Relaxed structures: HfCuSn

In HfCuSn, one Cu atom in 9 was replaced by Li, Zn or Au. All runs used one cell of 27 atoms, in which the atoms and the lattice relaxed.

HfCuSn (P31m), relaxed in r2SCAN:
{"group": "P31m", "cell": {"a": 6.481, "c": 4.567}, "sites": [["Cu", "3c", 0, 0.2267, 0.4995], ["Hf", "3c", 0, 0.5126, 0.0004], ["Sn", "1a", 0, 0, 0.9994], ["Sn", "2b", "1/3", "2/3", 0.5003]]}

HfCuSn (P31m), relaxed in PBEsol:
{"group": "P31m", "cell": {"a": 6.433, "c": 4.539}, "sites": [["Cu", "3c", 0, 0.2269, 0.4996], ["Hf", "3c", 0, 0.5144, 0.0003], ["Sn", "1a", 0, 0, 0.9996], ["Sn", "2b", "1/3", "2/3", 0.5003]]}

HfCuSn (P31m), relaxed in HSE06:
{"group": "P31m", "cell": {"a": 6.523, "c": 4.553}, "sites": [["Cu", "3c", 0, 0.2274, 0.4998], ["Hf", "3c", 0, 0.5143, 0.0003], ["Sn", "1a", 0, 0, 0.9996], ["Sn", "2b", "1/3", "2/3", 0.5001]]}

Li substituting for Cu in HfCuSn (P31m), 1 in 9, relaxed in r2SCAN:
27
Lattice="3.2623 5.59 -4.5678 3.2623 -5.59 -4.5678 -6.5239 0 -4.5673" pbc="T T T"
Cu 0.749 -1.255 -11.428
Cu -1.498 0 -11.371
Cu 0.749 1.255 -11.428
Hf -1.598 -2.723 -9.141
Sn 0.01 0 -9.134
Hf 3.152 0 -9.107
Sn 6.497 0 -9.116
Hf -1.598 2.723 -9.141
Sn 0.007 -3.767 -6.852
Sn -3.241 -1.879 -6.862
Cu 0.731 -1.277 -6.85
Cu -1.478 0 -6.881
Cu 0.731 1.277 -6.85
Sn -3.241 1.879 -6.862
Sn 0.007 3.767 -6.852
Sn 3.242 -1.892 -6.846
Sn 3.242 1.892 -6.846
Hf 1.64 -2.862 -4.56
Hf -1.613 -2.719 -4.576
Hf -3.385 0 -4.599
Sn -0.002 0 -4.582
Hf 3.165 0 -4.57
Hf -1.613 2.719 -4.576
Hf 1.64 2.862 -4.56
Cu 0.812 -1.25 -2.271
Li -1.385 0 -2.291
Cu 0.812 1.25 -2.271

Li substituting for Cu in HfCuSn (P31m), 1 in 9, relaxed in PBEsol:
27
Lattice="3.2353 5.5497 -4.5418 3.2353 -5.5497 -4.5418 -6.4696 0 -4.541" pbc="T T T"
Cu 0.746 -1.247 -11.368
Cu 0.746 1.247 -11.368
Cu -1.486 0 -11.3
Hf -1.576 -2.692 -9.086
Sn 0.018 0 -9.082
Hf 3.123 0 -9.051
Sn 6.437 0 -9.066
Hf -1.576 2.692 -9.086
Sn 0.014 -3.747 -6.815
Sn -3.216 -1.866 -6.822
Sn 3.213 -1.877 -6.803
Cu 0.721 -1.273 -6.809
Cu -1.469 0 -6.848
Cu 0.721 1.273 -6.809
Sn -3.216 1.866 -6.822
Sn 3.213 1.877 -6.803
Sn 0.014 3.747 -6.815
Hf -1.59 -2.694 -4.554
Hf -3.366 0 -4.578
Sn -0.01 0 -4.556
Hf -1.59 2.694 -4.554
Hf 1.631 -2.852 -4.531
Hf 3.124 0 -4.541
Hf 1.631 2.852 -4.531
Cu 0.799 -1.242 -2.258
Li -1.373 0 -2.279
Cu 0.799 1.242 -2.258

Li substituting for Cu in HfCuSn (P31m), 1 in 9, relaxed in HSE06:
27
Lattice="3.276 5.6289 -4.5569 3.276 -5.6289 -4.5569 -6.5518 0 -4.5567" pbc="T T T"
Cu 0.758 -1.271 -11.397
Cu -1.501 0 -11.356
Cu 0.758 1.271 -11.397
Hf -1.601 -2.734 -9.113
Sn 0.011 0 -9.113
Hf 3.165 0 -9.092
Sn 6.532 0 -9.096
Hf -1.601 2.734 -9.113
Cu -1.493 0 -6.861
Sn 0.014 -3.79 -6.837
Sn -3.268 -1.889 -6.841
Sn 3.26 -1.896 -6.831
Cu 0.736 -1.289 -6.836
Cu 0.736 1.289 -6.836
Sn -3.268 1.889 -6.841
Sn 3.26 1.896 -6.831
Sn 0.014 3.79 -6.837
Hf 1.658 -2.892 -4.551
Hf -1.608 -2.729 -4.568
Hf -3.397 0 -4.581
Sn -0.003 0 -4.571
Hf 3.17 0 -4.558
Hf -1.608 2.729 -4.568
Hf 1.658 2.892 -4.551
Cu 0.788 -1.266 -2.269
Li -1.401 0 -2.283
Cu 0.788 1.266 -2.269

Zn substituting for Cu in HfCuSn (P31m), 1 in 9, relaxed in r2SCAN:
27
Lattice="3.2505 5.5904 -4.5972 3.2505 -5.5904 -4.5972 -6.4995 0 -4.5961" pbc="T T T"
Sn 0.051 0 -13.743
Cu -1.479 0 -11.518
Cu 0.727 -1.265 -11.423
Cu 0.727 1.265 -11.423
Hf -1.595 -2.744 -9.203
Sn -0.047 0 -9.185
Hf 3.126 0 -9.183
Hf -1.595 2.744 -9.203
Sn -0.043 -3.705 -6.889
Sn -3.245 -1.867 -6.904
Sn 3.255 -1.872 -6.898
Cu 0.761 -1.266 -6.949
Cu -1.464 0 -6.867
Cu 0.761 1.266 -6.949
Sn -3.245 1.867 -6.904
Sn 3.255 1.872 -6.898
Sn -0.043 3.705 -6.889
Hf 1.659 -2.869 -4.608
Hf -1.591 -2.694 -4.583
Hf -3.337 0 -4.611
Sn 0.067 0 -4.643
Hf 3.185 0 -4.601
Hf -1.591 2.694 -4.583
Hf 1.659 2.869 -4.608
Cu 0.752 -1.258 -2.308
Zn -1.443 0 -2.292
Cu 0.752 1.258 -2.308

Zn substituting for Cu in HfCuSn (P31m), 1 in 9, relaxed in PBEsol:
27
Lattice="3.227 5.5483 -4.5695 3.227 -5.5483 -4.5695 -6.4522 0 -4.5683" pbc="T T T"
Sn 0.056 0 -13.66
Cu -1.469 0 -11.458
Cu 0.721 -1.257 -11.35
Cu 0.721 1.257 -11.35
Hf -1.579 -2.716 -9.146
Sn -0.055 0 -9.13
Hf 3.086 0 -9.128
Hf -1.579 2.716 -9.146
Sn -3.222 -1.852 -6.863
Sn 3.232 -1.858 -6.857
Cu 0.757 -1.258 -6.911
Cu 0.757 1.258 -6.911
Sn -3.222 1.852 -6.863
Sn 3.232 1.858 -6.857
Sn -0.044 -3.676 -6.846
Cu -1.453 0 -6.818
Sn -0.044 3.676 -6.846
Hf 1.654 -2.858 -4.58
Hf -1.574 -2.662 -4.555
Hf -3.321 0 -4.581
Sn 0.074 0 -4.617
Hf 3.157 0 -4.574
Hf -1.574 2.662 -4.555
Hf 1.654 2.858 -4.58
Cu 0.746 -1.25 -2.295
Zn -1.435 0 -2.278
Cu 0.746 1.25 -2.295

Zn substituting for Cu in HfCuSn (P31m), 1 in 9, relaxed in HSE06:
27
Lattice="3.273 5.627 -4.5801 3.273 -5.627 -4.5801 -6.5455 0 -4.5797" pbc="T T T"
Sn 0.061 0 -13.694
Cu -1.494 0 -11.486
Cu 0.734 -1.278 -11.38
Cu 0.734 1.278 -11.38
Hf -1.603 -2.751 -9.171
Sn -0.052 0 -9.15
Hf -1.603 2.751 -9.171
Hf 3.131 0 -9.15
Sn -0.046 -3.727 -6.864
Sn -3.269 -1.88 -6.88
Sn 3.278 -1.883 -6.875
Cu 0.769 -1.279 -6.918
Cu 0.769 1.279 -6.918
Sn -3.269 1.88 -6.88
Sn 3.278 1.883 -6.875
Sn -0.046 3.727 -6.864
Cu -1.48 0 -6.833
Hf 1.677 -2.899 -4.594
Hf -1.596 -2.699 -4.566
Hf -3.372 0 -4.597
Sn 0.072 0 -4.619
Hf 3.199 0 -4.585
Hf -1.596 2.699 -4.566
Hf 1.677 2.899 -4.594
Cu 0.76 -1.272 -2.299
Zn -1.464 0 -2.277
Cu 0.76 1.272 -2.299

Au substituting for Cu in HfCuSn (P31m), 1 in 9, relaxed in r2SCAN:
27
Lattice="3.277 5.6123 -4.5792 3.277 -5.6123 -4.5792 -6.5485 0 -4.5752" pbc="T T T"
Cu -1.488 0 -11.608
Cu 0.692 -1.278 -11.34
Cu 0.692 1.278 -11.34
Hf -1.601 -2.774 -9.197
Hf -1.601 2.774 -9.197
Sn -0.115 0 -9.145
Hf 3.047 0 -9.145
Sn -3.245 -1.862 -6.883
Sn 3.3 -1.869 -6.873
Cu 0.81 -1.247 -6.905
Cu 0.81 1.247 -6.905
Sn -3.245 1.862 -6.883
Sn 3.3 1.869 -6.873
Sn -0.108 -3.648 -6.846
Cu -1.457 0 -6.807
Sn -0.108 3.648 -6.846
Hf 1.696 -2.919 -4.594
Hf -3.305 0 -4.564
Sn 0.068 0 -4.62
Hf 3.213 0 -4.595
Hf 1.696 2.919 -4.594
Hf -1.62 -2.712 -4.524
Sn -6.359 0 -4.531
Hf -1.62 2.712 -4.524
Cu 0.798 -1.288 -2.374
Cu 0.798 1.288 -2.374
Au -1.527 0 -2.159

Au substituting for Cu in HfCuSn (P31m), 1 in 9, relaxed in PBEsol:
27
Lattice="3.2591 5.57 -4.545 3.2591 -5.57 -4.545 -6.5105 0 -4.5393" pbc="T T T"
Cu 0.682 -1.27 -11.234
Cu 0.682 1.27 -11.234
Hf -1.583 -2.754 -9.131
Sn -0.148 0 -9.073
Hf 2.973 0 -9.076
Hf -1.583 2.754 -9.131
Cu 5.033 0 -7.032
Cu 0.813 -1.239 -6.859
Cu 0.813 1.239 -6.859
Sn -0.117 -3.618 -6.788
Sn 3.286 -1.852 -6.82
Sn -3.223 -1.845 -6.833
Sn -3.223 1.845 -6.833
Sn 3.286 1.852 -6.82
Sn -0.117 3.618 -6.788
Cu -1.447 0 -6.741
Hf 1.701 -2.932 -4.563
Sn 0.072 0 -4.586
Hf 3.186 0 -4.564
Hf 1.701 2.932 -4.563
Hf -1.603 -2.666 -4.478
Sn -6.278 0 -4.499
Hf -3.272 0 -4.519
Hf -1.603 2.666 -4.478
Cu 0.795 -1.282 -2.376
Cu 0.795 1.282 -2.376
Au -1.519 0 -2.11

Au substituting for Cu in HfCuSn (P31m), 1 in 9, relaxed in HSE06:
27
Lattice="3.2947 5.6524 -4.5619 3.2947 -5.6524 -4.5619 -6.5862 0 -4.5596" pbc="T T T"
Cu -1.504 0 -11.533
Cu 0.704 -1.291 -11.323
Cu 0.704 1.291 -11.323
Hf -1.606 -2.778 -9.157
Hf -1.606 2.778 -9.157
Sn -0.097 0 -9.117
Hf 3.084 0 -9.114
Sn -3.267 -1.877 -6.853
Cu 0.805 -1.264 -6.88
Cu 0.805 1.264 -6.88
Sn -3.267 1.877 -6.853
Sn -0.1 -3.683 -6.819
Sn 3.314 -1.881 -6.847
Cu -1.473 0 -6.783
Sn 3.314 1.881 -6.847
Sn -0.1 3.683 -6.819
Hf 1.711 -2.937 -4.576
Hf -3.365 0 -4.552
Sn 0.077 0 -4.596
Hf 3.227 0 -4.571
Hf 1.711 2.937 -4.576
Hf -1.622 -2.721 -4.51
Sn -6.434 0 -4.526
Hf -1.622 2.721 -4.51
Cu 0.801 -1.3 -2.342
Cu 0.801 1.3 -2.342
Au -1.54 0 -2.198
